Relaxed structures: TaMoN2

The amount of C in TaMoN2 was varied, by putting it in place of one N atom in cells of 36, 16 and 8 atoms. In each cell the atoms and the lattice relaxed.

C substituting for N in TaMoN2 (P-3m1), 5.56% C, relaxed in PBE (VASP):
{"group": "R3m", "cell": {"a": 8.703, "c": 17.351}, "sites": [["C", "3a", 0, 0, 0.8595], ["Mo", "9b", 0.2211, 0.1106, 0.7784], ["Mo", "9b", 0.2217, 0.1108, 0.4444], ["Mo", "9b", 0.2218, 0.1109, 0.1113], ["N", "3a", 0, 0, 0.1939], ["N", "3a", 0, 0, 0.5272], ["N", "9b", 0.1104, 0.2208, 0.3607], ["N", "9b", 0.1104, 0.2209, 0.6957], ["N", "9b", 0.1111, 0.2222, 0.0281], ["N", "18c", 0.0016, 0.3336, 0.1939], ["Ta", "9b", 0.222, 0.111, 0.2776], ["Ta", "9b", 0.2221, 0.4441, 0.611], ["Ta", "9b", 0.2221, 0.1111, 0.6114]]}

C substituting for N in TaMoN2 (P-3m1), 12.5% C, relaxed in PBE (VASP):
{"group": "P3m1", "cell": {"a": 5.818, "c": 5.779}, "sites": [["C", "1b", "1/3", "2/3", 0.7522], ["Mo", "1a", 0, 0, 0.9993], ["Mo", "3d", 0.0093, 0.5047, 0.9982], ["N", "1c", "2/3", "1/3", 0.2484], ["N", "3d", 0.1666, 0.3333, 0.2489], ["N", "3d", 0.3338, 0.1669, 0.7527], ["Ta", "1a", 0, 0, 0.5002], ["Ta", "3d", 0.501, 0.0021, 0.5002]]}

C substituting for N in TaMoN2 (P-3m1), 25% C, relaxed in PBE (VASP):
8
Lattice="2.9172 0 0 -1.4586 2.5263 0 0 0 11.5718" pbc="T T T"
Mo 0 0 0.024
C 1.459 0.842 1.408
Ta 0 0 2.895
N 0 1.684 4.373
Mo 0 0 5.798
N 1.459 0.842 7.233
Ta 0 0 8.68
N 0 1.684 10.09
